Crystal record: Ba2Mo2CO5 (P4/mmm)

Ba2Mo2CO5 was built from Sr2Mo2NO5 (P4/mmm) by replacing Sr by Ba, then replacing N by C.

Method
We optimised the atoms and lattice with plane-wave r2SCAN in our DFT code, keeping the symmetry. For comparison we relaxed it with the hybrid HSE06 (our DFT code), PBEsol (our DFT code) and the machine-learned potential MACE-MPA-0.

Computing times, on virtual CPUs of a shared AMD EPYC server
Method | k-points | One run
r2SCAN (our DFT code) | 9×9×4 | 59 s on 1 CPU
r2SCAN (VASP) | 9×9×4 | not given
PBEsol (our DFT code) | 9×9×4 | 37 s on 1 CPU
MS-PBEl (VASP) | 9×9×4 | not given
r2SCAN (our DFT code, second run) | 9×9×4 | 32 s on 1 CPU
HSE06 (our DFT code) | 9×9×4 | 61 s on 6 CPUs
HSE12s (our DFT code) | 9×9×4 | 48 s on 6 CPUs
MACE-MPA-0 | n/a | under 1 s on 1 CPU
PBEsol+DMFT (w2dynamics) | 8×8×4 | not given
One run is the wall time to compute the 10-atom cell from scratch, at fixed geometry with those k-points, plus any analysis of its bands, orbitals and charges, which differs between methods. DMFT's k-points and times are for primitive cells, which can have fewer atoms, and one run covers its bands and all the iterations of its loop.

The formation energy's elemental references include diamond-cubic C. HSE06 tends to make a metal's bands too wide and its moments too large, so a GGA is often nearer to measurement. The density of states is a broadened average over interpolated bands, and can be 20% or more from the value at the Fermi level itself.

Structure
Tetragonal, P4/mmm (No. 123), with a = 4.032 Å, c = 8.256 Å
C 1d (1/2, 1/2, 1/2)
O 1c (1/2, 1/2, 0), 4i (0, 1/2, 0.250)
Ba 1a (0, 0, 0), 1b (0, 0, 1/2)
Mo 2h (1/2, 1/2, 0.264)

Properties
Property | r2SCAN | HSE06 | PBEsol | MACE-MPA-0
Formation energy (eV/atom) | −2.132 | −1.884 | −2.016 | n/a
Volume per atom (Å³) | 13.42 | 13.21 | 13.14 | 14.38
Bulk modulus (GPa) | n/a | 188 | 189 | 132
Density of states at E_F (states/eV per atom) | 0.29 | 0.20 | 0.28 | n/a
Shear modulus (GPa) | n/a | 117 | 112 | 59
Debye temperature from elasticity (K) | n/a | 569 | 557 | 415
Highest phonon at Γ (cm⁻¹) | n/a | 714 | 745 | 578

It has no band gap in r2SCAN, and the states at the Fermi level are mainly Mo d. It has none in HSE06 or HSE12s either. Dynamical mean-field theory (PBEsol+DMFT in w2dynamics; U = 3.7 eV and J = 0.53 eV on Mo d; a static U of 8 eV on O p) describes the paramagnet at 600 K. Such results depend on U and J, and some true Mott insulators stay metals. The paramagnet is a Fermi liquid. It has a mass enhancement of 1.2 and no large unscreened d moment.

Stability
At 0 K, PBEsol finds no imaginary vibration at the zone centre, though HSE06 finds it unstable, with imaginary vibration at the zone centre (down to 135i cm⁻¹).